Relaxed structures: Si4GeSn3

In Si4GeSn3, one Sn atom in 12 (next to 2 Si and 2 Sn) was replaced by As or Sb. All runs used one cell of 32 atoms, in which the atoms and the lattice relaxed.

Si4GeSn3 (P2), relaxed in PBE (our DFT code):
{"group": "P2", "cell": {"a": 5.916, "b": 5.977, "c": 5.934, "beta": 90.37}, "sites": [["Ge", "1a", 0, 0.0226, 0], ["Si", "1b", 0, 0.4745, 0.5], ["Si", "1d", 0.5, 0.0246, 0.5], ["Si", "2e", 0.2412, 0.2429, 0.2652], ["Sn", "1c", 0.5, 0.4749, 0], ["Sn", "2e", 0.2429, 0.7588, 0.7364]]}

As substituting for Sn (next to 2 Si and 2 Sn) in Si4GeSn3 (P2), 1 in 12, relaxed in PBE (our DFT code):
32
Lattice="5.905 -5.9328 5.8743 -5.905 -5.9328 -5.8743 5.9406 -5.9328 -5.9098" pbc="T T T"
Si 2.96 -12.039 -8.826
Si 4.37 -13.286 -7.312
Sn 1.602 -10.426 -7.307
Si -1.574 -7.377 -7.289
Si 2.961 -14.652 -5.917
Si -2.968 -8.759 -5.86
Si 2.997 -8.719 -5.884
Ge -0.009 -6.057 -5.906
Ge 5.923 -6.096 -5.882
Si 1.602 -13.284 -4.475
Si 1.588 -7.353 -4.49
Sn 4.413 -10.39 -4.442
Si -4.385 -7.42 -4.406
Sn -1.575 -4.52 -4.448
Sn 5.932 -14.676 -2.964
As 5.932 -8.743 -2.964
Si 2.998 -6.106 -2.976
Si 2.986 -12 -2.932
Sn 0.009 -8.752 -2.946
Si 10.262 -13.284 -1.452
Sn 7.45 -10.39 -1.486
Si 4.403 -7.42 -1.486
Sn 1.561 -10.453 -1.41
Sn 1.593 -4.52 -1.444
Si 2.985 -8.759 -0.032
Ge 0.027 -6.057 0.014
Ge 5.94 -6.096 -0.045
Sn 10.261 -10.426 1.38
Si 1.592 -7.377 1.397
Sn 4.362 -4.521 1.392
Sn 5.914 -8.751 2.928
Si 2.937 -6.067 2.914

As substituting for Sn (next to 2 Si and 2 Sn) in Si4GeSn3 (P2), 1 in 12, relaxed in LDA (CP2K):
32
Lattice="5.7616 -5.7783 5.7417 -5.7616 -5.7783 -5.7417 5.7953 -5.7783 -5.7754" pbc="T T T"
Si 2.892 -11.71 -8.627
Si 4.277 -12.942 -7.147
Sn 1.552 -10.154 -7.145
Si -1.521 -7.187 -7.13
Si 2.89 -14.286 -5.783
Si 2.922 -8.507 -5.751
Ge -0.008 -5.888 -5.774
Ge 5.778 -5.925 -5.75
Si -2.891 -8.546 -5.731
Si 1.552 -12.941 -4.371
Si 1.535 -7.163 -4.387
Sn 4.31 -10.12 -4.34
Si -4.277 -7.22 -4.315
Sn -1.524 -4.398 -4.347
Sn 5.787 -14.313 -2.896
Si 2.912 -11.674 -2.866
Sn 0.008 -8.54 -2.879
As 5.787 -8.524 -2.896
Si 2.92 -5.931 -2.907
Sn 7.264 -10.12 -1.452
Si 10.022 -12.941 -1.421
Sn 1.512 -10.178 -1.382
Si 4.294 -7.22 -1.444
Sn 1.54 -4.398 -1.412
Si 2.908 -8.546 -0.027
Ge 0.024 -5.888 0.015
Ge 5.795 -5.925 -0.042
Sn 10.022 -10.154 1.353
Si 1.538 -7.187 1.371
Sn 4.267 -4.399 1.365
Si 2.866 -5.896 2.849
Sn 5.77 -8.538 2.862

Sb substituting for Sn (next to 2 Si and 2 Sn) in Si4GeSn3 (P2), 1 in 12, relaxed in PBE (our DFT code):
32
Lattice="5.9549 -5.9569 5.9236 -5.9549 -5.9569 -5.9236 5.9543 -5.9569 -5.9229" pbc="T T T"
Si 2.974 -12.067 -8.867
Sn 1.576 -10.468 -7.353
Si 4.371 -13.346 -7.348
Si -1.594 -7.399 -7.346
Si 2.979 -14.714 -5.92
Si -2.978 -8.794 -5.923
Si 2.975 -8.757 -5.926
Ge -0.025 -6.108 -5.916
Ge 5.938 -6.101 -5.921
Si 1.588 -13.345 -4.492
Sn 4.346 -10.508 -4.532
Si -4.353 -7.37 -4.514
Si 1.583 -7.389 -4.498
Sn -1.583 -4.522 -4.483
Sn 5.954 -14.741 -2.961
Sn 0 -8.791 -2.962
Sb 5.954 -8.804 -2.961
Si 2.98 -6.11 -2.979
Si 2.972 -12.071 -2.94
Si 10.321 -13.345 -1.431
Sn 1.568 -10.48 -1.426
Sn 7.563 -10.508 -1.391
Si 4.353 -7.37 -1.41
Sn 1.582 -4.522 -1.441
Si 2.977 -8.794 0
Ge 0.025 -6.108 -0.008
Ge 5.971 -6.101 -0.002
Sn 10.333 -10.468 1.43
Si 1.593 -7.399 1.423
Sn 4.387 -4.523 1.426
Si 2.983 -6.114 2.94
Sn 5.955 -8.791 2.962

Sb substituting for Sn (next to 2 Si and 2 Sn) in Si4GeSn3 (P2), 1 in 12, relaxed in r2SCAN (our DFT code):
32
Lattice="5.898 -5.9011 5.8708 -5.898 -5.9011 -5.8708 5.8976 -5.9011 -5.8703" pbc="T T T"
Si 2.946 -11.95 -8.789
Si 4.336 -13.22 -7.282
Sn 1.557 -10.371 -7.287
Si -1.572 -7.329 -7.28
Si 2.951 -14.581 -5.868
Si -2.949 -8.715 -5.871
Si 2.946 -8.68 -5.873
Ge -0.024 -6.046 -5.864
Ge 5.883 -6.042 -5.868
Si 1.568 -13.22 -4.453
Sn 4.307 -10.41 -4.491
Si -4.315 -7.301 -4.474
Si 1.562 -7.319 -4.459
Sn -1.563 -4.48 -4.444
Si 2.951 -6.049 -2.951
Sn 5.898 -14.608 -2.935
Si 2.944 -11.954 -2.914
Sn 0 -8.713 -2.935
Sb 5.898 -8.725 -2.935
Si 10.228 -13.22 -1.417
Sn 1.549 -10.382 -1.413
Sn 7.489 -10.41 -1.379
Si 4.315 -7.301 -1.396
Sn 1.563 -4.48 -1.426
Si 2.949 -8.715 0
Ge 0.024 -6.046 -0.006
Ge 5.913 -6.042 -0.002
Sn 10.238 -10.371 1.417
Si 1.571 -7.329 1.41
Sn 4.349 -4.481 1.413
Sn 5.898 -8.712 2.936
Si 2.954 -6.052 2.914

Sb substituting for Sn (next to 2 Si and 2 Sn) in Si4GeSn3 (P2), 1 in 12, relaxed in LDA (CP2K):
32
Lattice="5.8045 -5.8027 5.7852 -5.8045 -5.8027 -5.7852 5.8087 -5.8027 -5.7893" pbc="T T T"
Si 2.906 -11.74 -8.665
Si 4.279 -13.004 -7.184
Sn 1.529 -10.195 -7.188
Si -1.537 -7.21 -7.181
Si 2.909 -14.348 -5.784
Si -2.898 -8.581 -5.789
Si 2.902 -8.545 -5.792
Ge -0.021 -5.938 -5.78
Ge 5.793 -5.93 -5.789
Si 1.538 -13.004 -4.386
Sn 4.245 -10.238 -4.429
Si -4.244 -7.174 -4.415
Si 1.532 -7.201 -4.393
Sn -1.529 -4.401 -4.377
Sn 5.808 -14.377 -2.896
Si 2.898 -11.746 -2.874
Sn 0.001 -8.579 -2.894
Sb 5.808 -8.584 -2.896
Si 2.905 -5.937 -2.911
Si 10.077 -13.004 -1.405
Sn 1.52 -10.205 -1.398
Sn 7.371 -10.238 -1.363
Si 4.246 -7.174 -1.372
Sn 1.531 -4.401 -1.41
Si 2.9 -8.581 0.002
Ge 0.023 -5.938 -0.007
Ge 5.822 -5.93 -0.002
Sn 10.086 -10.195 1.397
Si 1.539 -7.21 1.394
Sn 4.287 -4.402 1.396
Sn 5.806 -8.579 2.892
Si 2.909 -5.944 2.872
